Relaxed structures: SnGeBi4Te8

Sheets with different numbers of (100) layers were taken from layered SnGeBi4Te8, stacked as in the bulk. Indices refer to the conventional cell of the ordered crystal (Cm). On the hexagonal axes of the simpler crystal in which Ge and Sn aren't told apart, (100) is of the type {0001}. Each sheet stands free in vacuum, and its atoms and in-plane lattice relaxed.

A sheet of SnGeBi4Te8 (Cm), 1 layer, relaxed in PBE+D3(BJ) (GPAW):
14
Lattice="7.4744 0 0 0 4.3135 0 0 0 24.2344" pbc="T T F"
Te 7.471 0 6.435
Te 3.744 2.157 6.431
Bi 2.495 0 8.18
Bi 6.232 2.157 8.192
Te 1.247 2.157 10.25
Te 4.971 0 10.259
Bi 0.003 0 12.287
Bi 3.737 2.157 12.317
Te 2.473 0 14.083
Te 6.239 2.157 14.069
Sn 4.975 0 16.292
Ge 1.263 2.157 16.335
Te 0.096 0 17.757
Te 3.639 2.157 17.821

A sheet of SnGeBi4Te8 (Cm), 2 layers, relaxed in PBE+D3(BJ) (GPAW):
28
Lattice="7.5093 0 0 0 4.3341 0 0 0 37.9891" pbc="T T F"
Te 7.494 0 6.415
Te 3.75 2.167 6.407
Bi 2.497 0 8.137
Bi 6.25 2.167 8.151
Te 4.983 0 10.216
Te 1.244 2.167 10.204
Bi 7.504 0 12.209
Bi 3.744 2.167 12.245
Te 2.472 0 14.004
Te 6.264 2.167 13.986
Sn 4.992 0 16.155
Ge 1.257 2.167 16.231
Te 0.069 0 17.655
Te 3.666 2.167 17.699
Te 2.5 0 20.298
Te 6.256 2.167 20.277
Bi 5.008 0 22.033
Bi 1.249 2.167 22.04
Te 7.504 0 24.095
Te 3.744 2.167 24.096
Bi 2.492 0 26.14
Bi 6.249 2.167 26.118
Te 5.008 0 27.889
Te 1.23 2.167 27.9
Ge 0.01 0 30.13
Sn 3.742 2.167 30.095
Te 6.352 2.167 31.547
Te 2.397 0 31.611
